Computed properties of Sn2Ge2Te7Se (P1)

Sn2Ge2Te7Se was modelled from SnGeSe4 (P-42c) by replacing 87.5% of the Se by Te in an ordered pattern.

We optimised the atoms and lattice with plane-wave PBEsol in our DFT code. For comparison we relaxed it with the hybrid HISS (our DFT code) and the machine-learned potential PET-MAD-S 1.6.

Computing times, on virtual CPUs of a shared Intel Xeon server
Method | k-points | One run
PBEsol (our DFT code) | 5×5×3 | 2.3 min on 4 CPUs
HSE06 (VASP) | 3×3×2 | not given
HISS (our DFT code) | 3×3×2 | 3.8 min on 6 CPUs
PET-MAD-S 1.6 | n/a | under 1 s on 1 CPU
One run is the wall time to compute the 12-atom cell from scratch, at fixed geometry with those k-points, plus any analysis of its bands, orbitals and charges, which differs between methods. Semilocal runs correct the energies, forces and stresses of HSE06 (VASP) and HISS (our DFT code) for a coarse k-mesh, and a single run's time leaves them out.

Spin-orbit coupling is left out of the properties listed below, though the crystal holds Te. HISS is a doubly range-separated hybrid on PBE, with exact exchange only at middle range.

The crystal is triclinic (P1). Its primitive cell in extended XYZ format, in Å:
12
Lattice="5.9701 0.0154 -0.0192 0.0149 5.9368 0.0752 -0.0325 0.1216 11.2678" pbc="T T T"
Ge 2.879 0.049 2.78
Ge 5.926 3.045 8.513
Te 1.67 1.646 7.127
Te 1.717 4.25 4.444
Te 4.17 4.321 7.077
Te 4.31 1.781 4.129
Te 1.639 4.339 10.054
Te 1.746 1.84 1.212
Te 4.438 4.317 1.552
Se 4.353 1.709 9.72
Sn 5.884 0.263 11.2
Sn 5.915 5.999 5.702

At 0 K, PBEsol finds no imaginary vibration at the zone centre.

Property | Method and value
Band gap (eV) | PBEsol gives 0.00, HISS gives 0.88
Formation energy (eV/atom) | PBEsol gives −0.026, PET-MAD-S 1.6 gives −0.123
Volume per atom (Å³) | PBEsol gives 33.28, HISS gives 35.87, PET-MAD-S 1.6 gives 35.73
Bulk modulus (GPa) | PET-MAD-S 1.6 gives 20
Harmonic-mean electron mass (m_e) | HISS gives 0.171
Harmonic-mean hole mass (m_e) | HISS gives 0.34

It has no band gap in PBEsol.